Relaxed structures: Zn2SSe

In Zn2SSe, one Zn atom in 14 (next to 3 S and 1 Se) was replaced by Mg or Al. All runs used one cell of 28 atoms, in which the atoms and the lattice relaxed.

Mg substituting for Zn (next to 3 S and 1 Se) in Zn2SSe (R3m), 1 in 14, relaxed in r2SCAN:
{"group": "R3", "cell": {"a": 10.379, "c": 19.218}, "sites": [["Mg", "3a", 0, 0, 0.067], ["S", "3a", 0, 0, 0.6966], ["S", "9b", 0.0459, 0.2384, 0.3641], ["S", "9b", 0.1358, 0.7162, 0.6956], ["Se", "3a", 0, 0, 0.1997], ["Se", "9b", 0.0476, 0.2376, 0.8629], ["Se", "9b", 0.1445, 0.7158, 0.1953], ["Zn", "3a", 0, 0, 0.575], ["Zn", "9b", 0.0464, 0.2357, 0.7349], ["Zn", "9b", 0.0473, 0.239, 0.2428], ["Zn", "9b", 0.141, 0.7149, 0.5743], ["Zn", "9b", 0.1428, 0.7116, 0.0675]]}

Al substituting for Zn (next to 3 S and 1 Se) in Zn2SSe (R3m), 1 in 14, relaxed in r2SCAN:
{"group": "R3", "cell": {"a": 10.431, "c": 19.174}, "sites": [["Al", "3a", 0, 0, 0.219], ["S", "3a", 0, 0, 0.5883], ["S", "9b", 0.0466, 0.8147, 0.2542], ["S", "9b", 0.1452, 0.4297, 0.5893], ["Se", "3a", 0, 0, 0.092], ["Se", "9b", 0.0457, 0.8082, 0.7555], ["Se", "9b", 0.1423, 0.4278, 0.0898], ["Zn", "3a", 0, 0, 0.7098], ["Zn", "9b", 0.0473, 0.8112, 0.3779], ["Zn", "9b", 0.049, 0.8129, 0.8844], ["Zn", "9b", 0.1405, 0.4309, 0.2186], ["Zn", "9b", 0.1413, 0.4253, 0.7107]]}
